Cubic Mg8Fe4B from first principles

The starting structure is that of Mg8Rh4B (Fd-3m), with Rh replaced by Fe.

Method
VASP relaxed the atoms and the lattice in PBE, with PBE PAW potentials (B, Mg, Fe_pv), a 520 eV cutoff, Gaussian smearing of 0.1 eV and 4×4×4 k-points along the computed cell's own vectors. The spins are collinear and spin–orbit coupling is left out, so no moment has an orbital part. An atom's moment is the part within a sphere round it, so the atoms' moments needn't add up to the cell's. In a test, such moments on V to Ni lay typically 0.2 to 0.4 μB from measured ordered moments. In a test, a search of spin orders like the one below ended with antiparallel spins for three in four known antiferromagnets, and with parallel ones for seven in eight ferromagnets.

Computing times, on virtual CPUs of a shared Intel Xeon server
Method | k-points | Work | Runs | Total CPU time
PBE (VASP) | 4×4×4 | 1 cell of 26 atoms, relaxed | 4 | 75 min
A total includes any relaxation, mostly from another method's geometry, and further runs for band edges, spin states, other properties or references, whose cells and meshes can differ.

A machine-learned potential finds that the relaxed structure, once disturbed, distorts and gains about 19 meV per atom or more. The PBE formation energy is against the pure elements, each relaxed by the same method, and has no fitted corrections. In a test on known compounds, such values lay typically 0.05 eV per atom from measured enthalpies, and over 0.18 in one case of ten.

Results
Net spin moment of the 26-atom cell: PBE gives 15.87 μB
Formation energy: PBE gives 0.168 eV/atom
Volume: PBE gives 17.32 Å³ per atom

In PBE the state given has parallel spins, and no gap or one of under 0.1 eV. Its spins started with sizes of 3 μB on Fe. The crystal was first relaxed from a start with parallel spins, and two other patterns of signs were then tried at that geometry. The first state is the one given. The nearest other had antiparallel spins that cancel, and lay 46 meV per atom of Fe above it. An order that wasn't tried may lie lower. The relaxation kept the symmetry of the atoms and their starting spins. Any distortions of under 0.02 Å were then averaged out.

As the formation energy is positive, the crystal is unstable against its elements in this method.

Structure
The crystal is cubic, Fd-3m (No. 227, origin choice 1), with a = 12.166 Å. These and the sites are of the conventional cell, and the computed one has 26 atoms.

Element | Site | Position | Spin moment in PBE (μB)
B | 8b | 0, 0, 1/2 | −0.12
Mg | 48f | 0, 0, 0.1948 | −0.02
Mg | 16d | 0.1250, 0.1250, 0.6250 | −0.02
Fe | 32e | 0.0911, 0.0911, 0.4089 | 2.13